Relaxed structures: C10H24Cu2N4O8

Hydrostatic pressure was applied to C10H24Cu2N4O8. The atoms and the lattice relaxed at each pressure.

C10H24Cu2N4O8 (P-1), spin-polarized, not the ground state, relaxed in r2SCAN+D4 (our DFT code):
{"group": "P-1", "cell": {"a": 6.099, "b": 8.199, "c": 8.265, "alpha": 103.48, "beta": 91.77, "gamma": 91.47}, "sites": [["C", "2i", 0.0125, 0.8297, 0.6502], ["C", "2i", 0.2417, 0.3649, 0.2768], ["C", "2i", 0.3622, 0.1718, 0.4435], ["C", "2i", 0.442, 0.6878, 0.9195], ["C", "2i", 0.4725, 0.4153, 0.2412], ["Cu", "2i", 0.3017, 0.0186, 0.0987], ["H", "2i", 0.0357, 0.9521, 0.6226], ["H", "2i", 0.0474, 0.7339, 0.5383], ["H", "2i", 0.1247, 0.8214, 0.7524], ["H", "2i", 0.1293, 0.3719, 0.1734], ["H", "2i", 0.1856, 0.4528, 0.388], ["H", "2i", 0.2779, 0.6386, 0.9363], ["H", "2i", 0.3267, 0.0492, 0.4671], ["H", "2i", 0.3331, 0.2687, 0.5556], ["H", "2i", 0.4133, 0.587, 0.6549], ["H", "2i", 0.4513, 0.3252, 0.9756], ["H", "2i", 0.4671, 0.8212, 0.5887], ["H", "2i", 0.468, 0.5457, 0.2318], ["N", "2i", 0.0499, 0.7715, 0.1797], ["N", "2i", 0.2161, 0.1925, 0.3043], ["O", "2i", 0.0299, 0.873, 0.0811], ["O", "2i", 0.0979, 0.3329, 0.8206], ["O", "2i", 0.2194, 0.7864, 0.27], ["O", "2i", 0.4283, 0.8596, 0.9151]]}

C10H24Cu2N4O8 (P-1), spin-polarized, not the ground state, relaxed in HSE06+D3(BJ) (our DFT code):
{"group": "P-1", "cell": {"a": 6.099, "b": 8.262, "c": 8.326, "alpha": 103.87, "beta": 91.77, "gamma": 91.28}, "sites": [["C", "2i", 0.0125, 0.8291, 0.6514], ["C", "2i", 0.241, 0.3623, 0.2783], ["C", "2i", 0.3593, 0.1719, 0.4427], ["C", "2i", 0.4444, 0.6877, 0.9184], ["C", "2i", 0.4707, 0.4125, 0.2426], ["Cu", "2i", 0.3029, 0.0178, 0.0994], ["H", "2i", 0.0361, 0.9498, 0.623], ["H", "2i", 0.0488, 0.7329, 0.5408], ["H", "2i", 0.1245, 0.8221, 0.7533], ["H", "2i", 0.1282, 0.3703, 0.1766], ["H", "2i", 0.1858, 0.4499, 0.3895], ["H", "2i", 0.2802, 0.6388, 0.9332], ["H", "2i", 0.3262, 0.0494, 0.4645], ["H", "2i", 0.3275, 0.2671, 0.5549], ["H", "2i", 0.4145, 0.5911, 0.6551], ["H", "2i", 0.4502, 0.3295, 0.9786], ["H", "2i", 0.4656, 0.5427, 0.236], ["H", "2i", 0.4696, 0.8191, 0.5872], ["N", "2i", 0.05, 0.7731, 0.1795], ["N", "2i", 0.2153, 0.192, 0.3044], ["O", "2i", 0.0319, 0.8725, 0.0829], ["O", "2i", 0.097, 0.329, 0.8215], ["O", "2i", 0.2171, 0.7872, 0.2692], ["O", "2i", 0.4333, 0.8584, 0.9203]]}

C10H24Cu2N4O8 (P-1), spin-polarized, not the ground state, relaxed in LDA (SIESTA) (doubtful):
{"group": "P-1", "cell": {"a": 5.889, "b": 7.924, "c": 8.018, "alpha": 103.34, "beta": 91.45, "gamma": 92.88}, "sites": [["C", "2i", 0.0315, 0.6513, 0.834], ["C", "2i", 0.2334, 0.2845, 0.3697], ["C", "2i", 0.3542, 0.4545, 0.1678], ["C", "2i", 0.4448, 0.9206, 0.6796], ["C", "2i", 0.4735, 0.2513, 0.4207], ["Cu", "2i", 0.2856, 0.1027, 0.0194], ["H", "2i", 0.0522, 0.6226, 0.9642], ["H", "2i", 0.0729, 0.5303, 0.7355], ["H", "2i", 0.1121, 0.1731, 0.3812], ["H", "2i", 0.1532, 0.7641, 0.8284], ["H", "2i", 0.1749, 0.4049, 0.461], ["H", "2i", 0.2649, 0.9313, 0.6311], ["H", "2i", 0.3123, 0.5794, 0.26], ["H", "2i", 0.3247, 0.4668, 0.0323], ["H", "2i", 0.4031, 0.638, 0.5886], ["H", "2i", 0.4436, 0.9684, 0.3464], ["H", "2i", 0.4624, 0.5716, 0.8131], ["H", "2i", 0.4719, 0.2471, 0.5603], ["N", "2i", 0.0476, 0.1821, 0.7588], ["N", "2i", 0.2051, 0.3088, 0.1936], ["O", "2i", 0.0226, 0.0754, 0.8618], ["O", "2i", 0.1061, 0.8176, 0.3508], ["O", "2i", 0.2269, 0.279, 0.7777], ["O", "2i", 0.4445, 0.9298, 0.8579]]}

C10H24Cu2N4O8 (P-1), at 0.5 GPa, spin-polarized, not the ground state, relaxed in r2SCAN+D3(BJ) (our DFT code) (doubtful: two programs disagree under rVV10):
{"group": "P-1", "cell": {"a": 6.032, "b": 8.126, "c": 8.129, "alpha": 103.5, "beta": 91.28, "gamma": 91.99}, "sites": [["C", "2i", 0.0171, 0.6464, 0.8285], ["C", "2i", 0.2386, 0.2806, 0.368], ["C", "2i", 0.3615, 0.4494, 0.1726], ["C", "2i", 0.4427, 0.9187, 0.6851], ["C", "2i", 0.4716, 0.2448, 0.4188], ["Cu", "2i", 0.2996, 0.0994, 0.0194], ["H", "2i", 0.04, 0.6189, 0.9522], ["H", "2i", 0.0525, 0.5325, 0.7323], ["H", "2i", 0.1246, 0.1757, 0.3756], ["H", "2i", 0.1308, 0.7505, 0.8201], ["H", "2i", 0.182, 0.394, 0.4563], ["H", "2i", 0.2772, 0.9359, 0.6353], ["H", "2i", 0.3273, 0.4716, 0.0481], ["H", "2i", 0.3301, 0.564, 0.2689], ["H", "2i", 0.4125, 0.6496, 0.5839], ["H", "2i", 0.4487, 0.9746, 0.3279], ["H", "2i", 0.466, 0.5822, 0.8185], ["H", "2i", 0.4664, 0.2353, 0.5503], ["N", "2i", 0.0492, 0.1802, 0.769], ["N", "2i", 0.2136, 0.3079, 0.1941], ["O", "2i", 0.0252, 0.0809, 0.8719], ["O", "2i", 0.0974, 0.8203, 0.3381], ["O", "2i", 0.2216, 0.2715, 0.7853], ["O", "2i", 0.428, 0.9142, 0.8582]]}

C10H24Cu2N4O8 (P-1), at 0.5 GPa, spin-polarized, not the ground state, relaxed in rVV10 (our DFT code) (doubtful: two programs disagree under rVV10):
{"group": "P-1", "cell": {"a": 6.093, "b": 8.161, "c": 8.166, "alpha": 103.66, "beta": 92.2, "gamma": 91.41}, "sites": [["C", "2i", 0.0188, 0.8282, 0.6448], ["C", "2i", 0.2389, 0.3705, 0.2851], ["C", "2i", 0.359, 0.1733, 0.4551], ["C", "2i", 0.445, 0.6834, 0.9168], ["C", "2i", 0.4706, 0.4209, 0.2472], ["Cu", "2i", 0.2989, 0.0186, 0.1011], ["H", "2i", 0.0413, 0.952, 0.6167], ["H", "2i", 0.0567, 0.7311, 0.5316], ["H", "2i", 0.123, 0.3786, 0.1811], ["H", "2i", 0.131, 0.8216, 0.7507], ["H", "2i", 0.1854, 0.4598, 0.3995], ["H", "2i", 0.2811, 0.6324, 0.9352], ["H", "2i", 0.3235, 0.2666, 0.5715], ["H", "2i", 0.3279, 0.0462, 0.4729], ["H", "2i", 0.412, 0.5813, 0.6475], ["H", "2i", 0.4447, 0.3261, 0.976], ["H", "2i", 0.4654, 0.5527, 0.2376], ["H", "2i", 0.4686, 0.8132, 0.5734], ["N", "2i", 0.045, 0.762, 0.1805], ["N", "2i", 0.2125, 0.1958, 0.3124], ["O", "2i", 0.0231, 0.8679, 0.0812], ["O", "2i", 0.1044, 0.3462, 0.8232], ["O", "2i", 0.217, 0.7769, 0.2745], ["O", "2i", 0.4253, 0.8573, 0.9101]]}

C10H24Cu2N4O8 (P-1), at 0.5 GPa, spin-polarized, not the ground state, relaxed in r2SCAN+D4 (our DFT code):
{"group": "P-1", "cell": {"a": 6.043, "b": 8.142, "c": 8.157, "alpha": 103.5, "beta": 91.97, "gamma": 91.28}, "sites": [["C", "2i", 0.016, 0.8285, 0.647], ["C", "2i", 0.2392, 0.3675, 0.2796], ["C", "2i", 0.3621, 0.1729, 0.4481], ["C", "2i", 0.4424, 0.6857, 0.919], ["C", "2i", 0.4718, 0.4182, 0.2437], ["Cu", "2i", 0.3, 0.0194, 0.0993], ["H", "2i", 0.0388, 0.9518, 0.6193], ["H", "2i", 0.0512, 0.7323, 0.5336], ["H", "2i", 0.1253, 0.3749, 0.175], ["H", "2i", 0.1297, 0.8201, 0.7506], ["H", "2i", 0.1827, 0.4559, 0.3924], ["H", "2i", 0.2771, 0.6361, 0.936], ["H", "2i", 0.3276, 0.0489, 0.4711], ["H", "2i", 0.3316, 0.2696, 0.562], ["H", "2i", 0.4125, 0.5844, 0.651], ["H", "2i", 0.4494, 0.3273, 0.9747], ["H", "2i", 0.4657, 0.8189, 0.5838], ["H", "2i", 0.4667, 0.5494, 0.2341], ["N", "2i", 0.0497, 0.7698, 0.1803], ["N", "2i", 0.2143, 0.194, 0.3071], ["O", "2i", 0.0259, 0.8724, 0.081], ["O", "2i", 0.0968, 0.3369, 0.8201], ["O", "2i", 0.2217, 0.7863, 0.2712], ["O", "2i", 0.4279, 0.8585, 0.9144]]}

C10H24Cu2N4O8 (P-1), at 0.5 GPa, spin-polarized, not the ground state, relaxed in HSE06+D3(BJ) (our DFT code):
{"group": "P-1", "cell": {"a": 6.037, "b": 8.189, "c": 8.202, "alpha": 103.82, "beta": 92.0, "gamma": 90.93}, "sites": [["C", "2i", 0.0174, 0.8283, 0.6483], ["C", "2i", 0.2371, 0.3652, 0.2818], ["C", "2i", 0.3579, 0.1726, 0.4482], ["C", "2i", 0.4459, 0.6852, 0.9174], ["C", "2i", 0.4686, 0.4155, 0.246], ["Cu", "2i", 0.3011, 0.0185, 0.1002], ["H", "2i", 0.0403, 0.9503, 0.62], ["H", "2i", 0.0547, 0.7318, 0.536], ["H", "2i", 0.1227, 0.374, 0.1787], ["H", "2i", 0.1306, 0.821, 0.7519], ["H", "2i", 0.1811, 0.4531, 0.3949], ["H", "2i", 0.2804, 0.6358, 0.9323], ["H", "2i", 0.3245, 0.2679, 0.5622], ["H", "2i", 0.3259, 0.0487, 0.4695], ["H", "2i", 0.4151, 0.5889, 0.6503], ["H", "2i", 0.4471, 0.3324, 0.9781], ["H", "2i", 0.4628, 0.5468, 0.2396], ["H", "2i", 0.4693, 0.8177, 0.5813], ["N", "2i", 0.0513, 0.7707, 0.1798], ["N", "2i", 0.2124, 0.1933, 0.3077], ["O", "2i", 0.0282, 0.8713, 0.0826], ["O", "2i", 0.0933, 0.3346, 0.8214], ["O", "2i", 0.2211, 0.7869, 0.2706], ["O", "2i", 0.4336, 0.8573, 0.9195]]}

C10H24Cu2N4O8 (P-1), at 1 GPa, spin-polarized, not the ground state, relaxed in r2SCAN+D3(BJ) (our DFT code) (doubtful: two programs disagree under rVV10):
{"group": "P-1", "cell": {"a": 5.98, "b": 8.069, "c": 8.073, "alpha": 103.4, "beta": 91.25, "gamma": 92.13}, "sites": [["C", "2i", 0.0184, 0.6442, 0.8266], ["C", "2i", 0.2389, 0.2813, 0.3706], ["C", "2i", 0.3639, 0.4511, 0.1738], ["C", "2i", 0.4408, 0.9192, 0.6835], ["C", "2i", 0.4737, 0.2451, 0.4213], ["Cu", "2i", 0.2984, 0.0997, 0.0203], ["H", "2i", 0.0413, 0.6159, 0.9508], ["H", "2i", 0.0531, 0.5297, 0.7295], ["H", "2i", 0.1235, 0.1757, 0.3783], ["H", "2i", 0.1338, 0.7488, 0.8183], ["H", "2i", 0.182, 0.3953, 0.4595], ["H", "2i", 0.274, 0.9369, 0.6337], ["H", "2i", 0.3292, 0.4739, 0.0488], ["H", "2i", 0.3336, 0.5663, 0.2709], ["H", "2i", 0.4091, 0.6486, 0.5815], ["H", "2i", 0.4491, 0.9735, 0.3295], ["H", "2i", 0.4625, 0.5814, 0.8178], ["H", "2i", 0.4686, 0.2352, 0.5535], ["N", "2i", 0.0472, 0.1817, 0.7689], ["N", "2i", 0.2137, 0.3091, 0.1957], ["O", "2i", 0.0208, 0.0816, 0.8723], ["O", "2i", 0.0996, 0.8178, 0.3394], ["O", "2i", 0.2222, 0.2726, 0.786], ["O", "2i", 0.4264, 0.9141, 0.8575]]}

C10H24Cu2N4O8 (P-1), at 1 GPa, spin-polarized, not the ground state, relaxed in rVV10 (our DFT code) (doubtful):
{"group": "P-1", "cell": {"a": 6.074, "b": 8.008, "c": 8.195, "alpha": 103.5, "beta": 91.39, "gamma": 93.25}, "sites": [["C", "2i", 0.0282, 0.652, 0.829], ["C", "2i", 0.239, 0.2893, 0.3692], ["C", "2i", 0.3473, 0.4637, 0.1698], ["C", "2i", 0.4519, 0.9188, 0.6792], ["C", "2i", 0.4731, 0.2546, 0.4162], ["Cu", "2i", 0.2905, 0.1052, 0.017], ["H", "2i", 0.0545, 0.6259, 0.9531], ["H", "2i", 0.0697, 0.5379, 0.7333], ["H", "2i", 0.1238, 0.1825, 0.381], ["H", "2i", 0.1355, 0.7638, 0.8211], ["H", "2i", 0.1877, 0.4063, 0.457], ["H", "2i", 0.283, 0.9311, 0.6335], ["H", "2i", 0.3064, 0.5819, 0.26], ["H", "2i", 0.316, 0.4776, 0.0419], ["H", "2i", 0.4081, 0.641, 0.5969], ["H", "2i", 0.4398, 0.9763, 0.3466], ["H", "2i", 0.4752, 0.2544, 0.5501], ["H", "2i", 0.4783, 0.5573, 0.8139], ["N", "2i", 0.0536, 0.1821, 0.7536], ["N", "2i", 0.2068, 0.3139, 0.1949], ["O", "2i", 0.0299, 0.0795, 0.8586], ["O", "2i", 0.0949, 0.8243, 0.3557], ["O", "2i", 0.2255, 0.281, 0.7707], ["O", "2i", 0.4502, 0.9324, 0.8567]]}

C10H24Cu2N4O8 (P-1), at 1 GPa, spin-polarized, not the ground state, relaxed in r2SCAN+D4 (our DFT code):
{"group": "P-1", "cell": {"a": 5.991, "b": 8.087, "c": 8.088, "alpha": 103.39, "beta": 92.13, "gamma": 91.26}, "sites": [["C", "2i", 0.0177, 0.8267, 0.6448], ["C", "2i", 0.2393, 0.37, 0.2808], ["C", "2i", 0.3639, 0.1737, 0.4504], ["C", "2i", 0.4409, 0.684, 0.9194], ["C", "2i", 0.4737, 0.4206, 0.2446], ["Cu", "2i", 0.2987, 0.0202, 0.0996], ["H", "2i", 0.0407, 0.9508, 0.6165], ["H", "2i", 0.0523, 0.7298, 0.5305], ["H", "2i", 0.1241, 0.3778, 0.1755], ["H", "2i", 0.1328, 0.8184, 0.7491], ["H", "2i", 0.1827, 0.4589, 0.3945], ["H", "2i", 0.2743, 0.6343, 0.9368], ["H", "2i", 0.329, 0.0491, 0.4736], ["H", "2i", 0.3339, 0.2709, 0.5652], ["H", "2i", 0.4093, 0.5822, 0.6493], ["H", "2i", 0.4494, 0.3292, 0.9736], ["H", "2i", 0.4627, 0.8183, 0.5821], ["H", "2i", 0.4687, 0.5526, 0.2348], ["N", "2i", 0.0477, 0.7693, 0.1814], ["N", "2i", 0.2141, 0.1955, 0.3087], ["O", "2i", 0.0217, 0.8725, 0.0815], ["O", "2i", 0.099, 0.3387, 0.8182], ["O", "2i", 0.2222, 0.7863, 0.2723], ["O", "2i", 0.4267, 0.8578, 0.9143]]}

C10H24Cu2N4O8 (P-1), at 1 GPa, spin-polarized, not the ground state, relaxed in HSE06+D3(BJ) (our DFT code):
{"group": "P-1", "cell": {"a": 5.984, "b": 8.127, "c": 8.131, "alpha": 103.63, "beta": 91.0, "gamma": 92.18}, "sites": [["C", "2i", 0.0185, 0.6459, 0.8263], ["C", "2i", 0.2384, 0.2826, 0.3678], ["C", "2i", 0.3606, 0.4502, 0.1733], ["C", "2i", 0.4425, 0.9178, 0.6835], ["C", "2i", 0.4721, 0.2466, 0.418], ["Cu", "2i", 0.2996, 0.1003, 0.0195], ["H", "2i", 0.0419, 0.6167, 0.9489], ["H", "2i", 0.0549, 0.533, 0.729], ["H", "2i", 0.1228, 0.1784, 0.3769], ["H", "2i", 0.1335, 0.7504, 0.8192], ["H", "2i", 0.1825, 0.3963, 0.4562], ["H", "2i", 0.2753, 0.9327, 0.6343], ["H", "2i", 0.3275, 0.4719, 0.0487], ["H", "2i", 0.3285, 0.5651, 0.269], ["H", "2i", 0.4106, 0.6485, 0.5865], ["H", "2i", 0.4495, 0.9767, 0.3343], ["H", "2i", 0.4654, 0.5801, 0.8175], ["H", "2i", 0.4668, 0.2395, 0.55], ["N", "2i", 0.0479, 0.1808, 0.7703], ["N", "2i", 0.2128, 0.309, 0.1949], ["O", "2i", 0.0229, 0.083, 0.872], ["O", "2i", 0.0977, 0.8197, 0.336], ["O", "2i", 0.2204, 0.2713, 0.7864], ["O", "2i", 0.4315, 0.9191, 0.8567]]}

C10H24Cu2N4O8 (P-1), at 2 GPa, spin-polarized, not the ground state, relaxed in r2SCAN+D4 (our DFT code):
{"group": "P-1", "cell": {"a": 5.918, "b": 7.96, "c": 8.018, "alpha": 103.32, "beta": 91.14, "gamma": 92.32}, "sites": [["C", "2i", 0.0217, 0.6414, 0.8254], ["C", "2i", 0.2372, 0.2835, 0.3729], ["C", "2i", 0.3644, 0.4553, 0.1746], ["C", "2i", 0.4403, 0.9194, 0.6816], ["C", "2i", 0.4741, 0.247, 0.4237], ["Cu", "2i", 0.2967, 0.1003, 0.0211], ["H", "2i", 0.0446, 0.6125, 0.9504], ["H", "2i", 0.0565, 0.5256, 0.7277], ["H", "2i", 0.1203, 0.1764, 0.381], ["H", "2i", 0.1386, 0.7475, 0.8173], ["H", "2i", 0.1798, 0.3989, 0.4621], ["H", "2i", 0.272, 0.9374, 0.6315], ["H", "2i", 0.33, 0.4779, 0.0485], ["H", "2i", 0.3333, 0.572, 0.2716], ["H", "2i", 0.4071, 0.6453, 0.5794], ["H", "2i", 0.4479, 0.972, 0.3316], ["H", "2i", 0.4603, 0.5772, 0.8164], ["H", "2i", 0.4687, 0.2369, 0.5567], ["N", "2i", 0.0466, 0.182, 0.7677], ["N", "2i", 0.2123, 0.3115, 0.1969], ["O", "2i", 0.0158, 0.0814, 0.8721], ["O", "2i", 0.0989, 0.8171, 0.3431], ["O", "2i", 0.2246, 0.2732, 0.7864], ["O", "2i", 0.4257, 0.9138, 0.8566]]}

C10H24Cu2N4O8 (P-1), at 2 GPa, spin-polarized, not the ground state, relaxed in HSE06+D3(BJ) (our DFT code):
{"group": "P-1", "cell": {"a": 5.905, "b": 7.992, "c": 8.048, "alpha": 103.55, "beta": 90.85, "gamma": 92.36}, "sites": [["C", "2i", 0.0232, 0.6422, 0.8251], ["C", "2i", 0.2357, 0.2856, 0.3709], ["C", "2i", 0.3608, 0.4553, 0.1739], ["C", "2i", 0.4416, 0.9172, 0.6807], ["C", "2i", 0.4722, 0.2496, 0.4216], ["Cu", "2i", 0.2974, 0.1009, 0.0205], ["H", "2i", 0.0462, 0.6125, 0.949], ["H", "2i", 0.0599, 0.5276, 0.727], ["H", "2i", 0.1186, 0.1796, 0.3804], ["H", "2i", 0.1401, 0.7484, 0.8181], ["H", "2i", 0.1786, 0.401, 0.4598], ["H", "2i", 0.2723, 0.9322, 0.6311], ["H", "2i", 0.3278, 0.5723, 0.2697], ["H", "2i", 0.3282, 0.4766, 0.0478], ["H", "2i", 0.4089, 0.6437, 0.5833], ["H", "2i", 0.4487, 0.9754, 0.3374], ["H", "2i", 0.4631, 0.5752, 0.816], ["H", "2i", 0.4663, 0.2424, 0.5547], ["N", "2i", 0.0462, 0.1808, 0.7684], ["N", "2i", 0.2106, 0.3121, 0.1963], ["O", "2i", 0.0166, 0.0826, 0.8717], ["O", "2i", 0.0981, 0.8196, 0.3409], ["O", "2i", 0.2223, 0.2718, 0.7861], ["O", "2i", 0.4303, 0.9183, 0.8555]]}

C10H24Cu2N4O8 (P-1), at 2 GPa, spin-polarized, not the ground state, relaxed in LDA (SIESTA) (doubtful):
{"group": "P-1", "cell": {"a": 5.754, "b": 7.719, "c": 7.919, "alpha": 103.47, "beta": 91.21, "gamma": 93.04}, "sites": [["C", "2i", 0.0403, 0.6447, 0.8319], ["C", "2i", 0.2288, 0.291, 0.3744], ["C", "2i", 0.3547, 0.4619, 0.1681], ["C", "2i", 0.4438, 0.9193, 0.6758], ["C", "2i", 0.4741, 0.2575, 0.4253], ["Cu", "2i", 0.2811, 0.1036, 0.0211], ["H", "2i", 0.0603, 0.6149, 0.9634], ["H", "2i", 0.0829, 0.5211, 0.7316], ["H", "2i", 0.1044, 0.1773, 0.3872], ["H", "2i", 0.1657, 0.7606, 0.8276], ["H", "2i", 0.1686, 0.4152, 0.4661], ["H", "2i", 0.2601, 0.9301, 0.627], ["H", "2i", 0.3117, 0.5913, 0.2592], ["H", "2i", 0.3267, 0.4716, 0.0302], ["H", "2i", 0.3995, 0.6294, 0.5853], ["H", "2i", 0.4417, 0.9672, 0.3511], ["H", "2i", 0.4587, 0.565, 0.811], ["H", "2i", 0.4722, 0.2538, 0.5664], ["N", "2i", 0.0462, 0.1819, 0.756], ["N", "2i", 0.2006, 0.3143, 0.1961], ["O", "2i", 0.0129, 0.0749, 0.8614], ["O", "2i", 0.1074, 0.8156, 0.3564], ["O", "2i", 0.2331, 0.2774, 0.776], ["O", "2i", 0.4437, 0.9293, 0.8561]]}
